Relaxed structures: Cd2Zn3S5

One point defect at a time was put into Cd2Zn3S5: S vacancy (site 2 of 5); Cd vacancy (site 1 of 2). The perfect cell has 30 atoms. Its lattice was held, and the atoms relaxed.

A neutral S vacancy (site 2 of 5) in Cd2Zn3S5 (Cm), 30-atom cell, relaxed in r2SCAN:
29
Lattice="6.559 -5.8841 0.0085 6.559 5.8841 0.0085 -4.7592 0 8.4224" pbc="T T T"
Zn 6.533 1.961 0.013
S 7.273 0.036 1.167
S 7.273 3.887 1.167
Zn 2.993 -2.006 1.834
Zn 9.552 0.044 1.842
Zn 2.662 1.961 1.806
Cd 6.545 -3.923 2.571
S 3.64 -3.923 2.995
S 3.391 0.006 3.002
S 3.391 3.917 3.002
Cd 5.912 -0.037 3.342
Cd 5.912 3.96 3.342
S 6.608 -2.093 4.595
S 0.049 0.132 4.586
S 6.676 1.961 4.684
Zn 2.43 -3.923 5.011
Zn 2.297 -0.001 5.082
Zn 2.297 3.924 5.082
S 2.88 -1.973 6.317
S 9.439 0.012 6.325
S 2.844 1.961 6.328
Cd 5.393 -2.007 6.792
Cd -1.166 0.046 6.784
Cd 5.346 1.961 6.832
S -0.489 -1.953 8.259
Zn 1.791 -1.751 8.333
S 6.07 -0.008 8.267
S -0.604 1.961 8.345
Zn 1.791 5.673 8.333

A neutral S vacancy (site 2 of 5) in Cd2Zn3S5 (Cm), 30-atom cell, relaxed in PBEsol:
29
Lattice="6.5081 -5.8454 0.0079 6.5081 5.8454 0.0079 -4.723 0 8.36" pbc="T T T"
Zn 6.485 1.948 0.013
S 7.204 0.025 1.161
S 7.204 3.872 1.161
Zn 2.957 -1.996 1.806
Zn 9.465 0.047 1.814
Zn 2.719 1.948 1.804
Cd 6.465 -3.897 2.502
S 3.622 -3.897 2.964
S 3.363 0.001 2.983
S 3.363 3.896 2.983
Cd 5.872 -0.038 3.323
Cd 5.872 3.935 3.323
S 6.55 -2.103 4.534
S 0.042 0.155 4.527
S 6.624 1.948 4.648
Zn 2.422 -3.897 4.978
Zn 2.272 -0.007 5.059
Zn 2.272 3.904 5.059
S 2.852 -1.965 6.282
S 9.36 0.016 6.29
S 2.824 1.948 6.281
Cd 5.349 -1.988 6.724
Cd -1.159 0.039 6.716
Cd 5.304 1.948 6.782
S -0.496 -1.936 8.186
S 6.012 -0.012 8.194
Zn 1.789 -1.823 8.328
S -0.598 1.948 8.26
Zn 1.789 5.72 8.328

A neutral S vacancy (site 2 of 5) in Cd2Zn3S5 (Cm), 30-atom cell, relaxed in r2SCAN+D4:
29
Lattice="6.5362 -5.8609 0.0073 6.5362 5.8609 0.0073 -4.7441 0 8.3935" pbc="T T T"
Zn 6.512 1.954 0.011
S 7.246 0.028 1.159
S 7.246 3.879 1.159
Zn 2.977 -1.999 1.821
Zn 9.513 0.046 1.829
Zn 2.678 1.954 1.794
Cd 6.494 -3.907 2.524
S 3.633 -3.907 2.982
S 3.37 0.008 2.991
S 3.37 3.899 2.991
Cd 5.888 -0.032 3.324
Cd 5.888 3.939 3.324
S 6.578 -2.095 4.558
S 0.042 0.141 4.551
S 6.656 1.954 4.669
Zn 2.43 -3.907 4.998
Zn 2.28 -0.006 5.072
Zn 2.28 3.913 5.072
S 2.866 -1.968 6.304
S 9.403 0.014 6.312
S 2.83 1.954 6.304
Cd -1.16 0.039 6.749
Cd 5.377 -1.992 6.757
Cd 5.323 1.954 6.81
S -0.484 -1.945 8.231
S 6.052 -0.008 8.239
Zn 1.803 -1.81 8.346
S -0.602 1.954 8.307
Zn 1.803 5.717 8.346

A neutral Cd vacancy (site 1 of 2) in Cd2Zn3S5 (Cm), 30-atom cell, spin-polarized, relaxed in r2SCAN:
29
Lattice="6.559 -5.8841 0.0085 6.559 5.8841 0.0085 -4.7592 0 8.4224" pbc="T T T"
S 7.246 -3.916 1.091
S 7.246 -0.006 1.091
S 7.284 3.923 1.101
Zn 2.987 -1.961 1.729
Zn 9.532 -0.022 1.706
Zn 2.973 1.984 1.697
S 3.451 -3.937 2.939
S 3.451 0.014 2.939
S 3.38 3.923 2.995
Cd 5.99 -3.823 3.315
Cd 5.99 -0.099 3.315
Cd 5.916 3.923 3.254
S 0.088 0.006 4.65
S 6.647 1.955 4.658
S 6.542 -1.961 4.867
Zn 2.388 -3.892 5.063
Zn 2.388 -0.03 5.063
Zn 2.266 3.923 5.093
S 2.924 -1.961 6.229
S 9.449 0.011 6.28
S 2.89 1.951 6.271
Cd -1.185 0.109 6.839
Cd 5.374 1.852 6.848
S -0.473 -1.961 8.188
S 6.073 -0.143 8.22
S -0.486 2.104 8.211
Zn 1.902 -1.961 8.307
Zn 1.82 1.973 8.377
Zn 1.82 5.872 8.377

A neutral Cd vacancy (site 1 of 2) in Cd2Zn3S5 (Cm), 30-atom cell, spin-polarized, relaxed in PBEsol (doubtful):
29
Lattice="6.5081 -5.8454 0.0079 6.5081 5.8454 0.0079 -4.723 0 8.36" pbc="T T T"
S 7.186 -3.889 1.09
S 7.186 -0.008 1.09
S 7.213 3.897 1.094
Zn 2.96 -1.948 1.717
Zn 9.472 -0.017 1.672
Zn 2.964 1.965 1.665
S 3.429 -3.911 2.918
S 3.429 0.014 2.918
S 3.361 3.897 2.963
Cd 5.873 3.897 3.238
Cd 5.947 -3.792 3.296
Cd 5.947 -0.105 3.296
S 0.086 0.009 4.621
S 6.594 1.94 4.629
S 6.487 -1.948 4.851
Zn 2.377 -3.859 5.034
Zn 2.377 -0.038 5.034
Zn 2.258 3.897 5.051
S 2.94 -1.948 6.192
S 9.377 0.01 6.237
S 2.869 1.938 6.229
Cd -1.172 0.112 6.802
Cd 5.336 1.837 6.81
S -0.474 -1.948 8.123
S 6.003 -0.176 8.114
S -0.505 2.125 8.106
Zn 1.889 -1.948 8.238
Zn 8.287 -0.003 8.325
Zn 1.778 1.951 8.317

A neutral Cd vacancy (site 1 of 2) in Cd2Zn3S5 (Cm), 30-atom cell, spin-polarized, relaxed in r2SCAN+D4:
29
Lattice="6.5362 -5.8609 0.0073 6.5362 5.8609 0.0073 -4.7441 0 8.3935" pbc="T T T"
S 7.215 -3.902 1.087
S 7.215 -0.006 1.087
S 7.259 3.907 1.097
Zn 2.98 -1.954 1.72
Zn 9.496 -0.024 1.693
Zn 2.96 1.978 1.686
S 3.44 -3.924 2.924
S 3.44 0.017 2.924
S 3.359 3.907 2.988
Cd 5.889 3.907 3.239
Cd 5.97 -3.805 3.307
Cd 5.97 -0.102 3.307
S 0.091 0.004 4.635
S 6.627 1.95 4.642
S 6.506 -1.954 4.872
Zn 2.385 -3.87 5.045
Zn 2.385 -0.037 5.045
Zn 2.252 3.907 5.082
S 2.949 -1.954 6.209
S 2.878 1.941 6.25
S 9.415 0.012 6.257
Cd -1.181 0.115 6.817
Cd 5.355 1.838 6.824
S -0.468 -1.954 8.154
S 6.042 -0.168 8.178
S -0.494 2.121 8.171
Zn 1.9 -1.954 8.269
Zn 1.806 1.967 8.347
Zn 8.342 -0.014 8.354
